Relaxed structures: VMo7

One point defect at a time was put into VMo7: V vacancy; V-on-Mo antisite (site 2 of 3). The perfect cell has 32 atoms. Its lattice was held, and the atoms relaxed.

VMo7 (R-3m), relaxed in r2SCAN:
{"group": "R-3m", "cell": {"a": 8.843, "c": 10.851}, "sites": [["Mo", "6c", 0, 0, 0.3743], ["Mo", "18h", 0.0016, 0.5008, 0.8748], ["Mo", "18h", 0.0019, 0.501, 0.6246], ["V", "6c", 0, 0, 0.1249]]}

VMo7 (R-3m), relaxed in PBEsol:
{"group": "R-3m", "cell": {"a": 8.784, "c": 10.775}, "sites": [["Mo", "6c", 0, 0, 0.3742], ["Mo", "18h", 0.0018, 0.5009, 0.8747], ["Mo", "18h", 0.0021, 0.501, 0.6246], ["V", "6c", 0, 0, 0.1247]]}

A neutral V vacancy in VMo7 (R-3m), 32-atom cell, relaxed in r2SCAN:
{"group": "R3m", "cell": {"a": 8.843, "c": 21.702}, "sites": [["Mo", "3a", 0, 0, 0.1871], ["Mo", "3a", 0, 0, 0.3125], ["Mo", "3a", 0, 0, 0.6874], ["Mo", "3a", 0, 0, 0.8122], ["Mo", "9b", 0, 0.5, 0.8119], ["Mo", "9b", 0.002, 0.501, 0.1877], ["Mo", "9b", 0.0021, 0.5011, 0.0626], ["Mo", "9b", 0.0021, 0.5011, 0.5627], ["Mo", "9b", 0.0034, 0.5017, 0.6879], ["Mo", "9b", 0.1678, 0.3356, 0.2708], ["Mo", "9b", 0.1681, 0.3362, 0.6462], ["Mo", "9b", 0.1683, 0.3366, 0.7706], ["V", "3a", 0, 0, 0.4374], ["V", "3a", 0, 0, 0.5624], ["V", "3a", 0, 0, 0.9375]]}

A neutral V vacancy in VMo7 (R-3m), 32-atom cell, relaxed in PBEsol:
{"group": "R3m", "cell": {"a": 8.784, "c": 21.549}, "sites": [["Mo", "3a", 0, 0, 0.1876], ["Mo", "3a", 0, 0, 0.3128], ["Mo", "3a", 0, 0, 0.6874], ["Mo", "3a", 0, 0, 0.813], ["Mo", "9b", 0.0003, 0.5002, 0.1881], ["Mo", "9b", 0.0024, 0.5012, 0.0626], ["Mo", "9b", 0.003, 0.5015, 0.6872], ["Mo", "9b", 0.0036, 0.5018, 0.5628], ["Mo", "9b", 0.1677, 0.3355, 0.7707], ["Mo", "9b", 0.1678, 0.3355, 0.2707], ["Mo", "9b", 0.1678, 0.3356, 0.1456], ["Mo", "9b", 0.1686, 0.3371, 0.6454], ["V", "3a", 0, 0, 0.0625], ["V", "3a", 0, 0, 0.4377], ["V", "3a", 0, 0, 0.5625]]}

A neutral V-on-Mo antisite (site 2 of 3) in VMo7 (R-3m), 32-atom cell, relaxed in r2SCAN:
32
Lattice="-4.4217 7.6587 0 4.4217 7.6587 0 0 -5.1058 -7.2339" pbc="T T T"
Mo 0.01 -0.006 -6.799
Mo -2.223 3.833 -6.785
Mo 2.222 3.823 -6.778
Mo -0.009 7.668 -6.785
Mo 0 2.565 -5.874
Mo -2.2 6.376 -5.887
Mo 2.201 6.376 -5.874
V -0.001 10.212 -5.879
Mo -0.001 -2.565 -4.976
Mo -2.221 1.282 -4.976
Mo 2.221 1.283 -4.976
V -0.001 5.107 -4.972
Mo 0 0 -4.061
Mo -2.199 3.836 -4.074
Mo 2.199 3.836 -4.06
Mo 0.001 7.645 -4.074
Mo 0.01 2.575 -3.152
Mo -2.201 6.377 -3.162
Mo 2.197 6.363 -3.152
Mo -0.009 10.217 -3.165
V 0.002 5.105 -2.26
Mo -2.22 8.94 -2.254
Mo 2.223 8.928 -2.259
Mo -0.009 12.77 -2.254
V -0.001 0 -1.356
Mo -2.201 3.836 -1.36
V 2.209 3.831 -1.355
Mo -0.001 7.646 -1.36
Mo 0.011 2.546 -0.461
Mo -2.224 6.39 -0.455
Mo 2.223 6.376 -0.461
Mo -0.006 10.215 -0.448

A neutral V-on-Mo antisite (site 2 of 3) in VMo7 (R-3m), 32-atom cell, relaxed in PBEsol:
32
Lattice="-4.3921 7.6074 0 4.3921 7.6074 0 0 -5.0716 -7.1831" pbc="T T T"
Mo 0.009 -0.005 -6.752
Mo -2.209 3.806 -6.737
Mo 2.208 3.797 -6.73
Mo -0.008 7.618 -6.737
Mo 0 2.549 -5.832
Mo -2.184 6.333 -5.846
Mo 2.185 6.333 -5.832
V -0.001 10.144 -5.84
Mo -0.001 -2.549 -4.942
Mo -2.208 1.275 -4.941
Mo 2.207 1.275 -4.942
V -0.001 5.072 -4.935
Mo 0 0 -4.032
Mo -2.183 3.81 -4.046
Mo 2.183 3.811 -4.03
Mo 0.001 7.593 -4.046
Mo 0.009 2.558 -3.13
Mo -2.186 6.334 -3.139
Mo 2.181 6.32 -3.13
Mo -0.008 10.148 -3.144
V 0.003 5.07 -2.246
Mo -2.206 8.881 -2.237
Mo 2.209 8.868 -2.242
Mo -0.01 12.685 -2.237
Mo -2.185 3.811 -1.35
Mo -0.001 7.594 -1.35
V -0.001 0 -1.344
V 2.192 3.806 -1.346
Mo 0.012 2.528 -0.458
Mo -2.21 6.348 -0.452
Mo 2.209 6.333 -0.458
Mo -0.007 10.147 -0.444
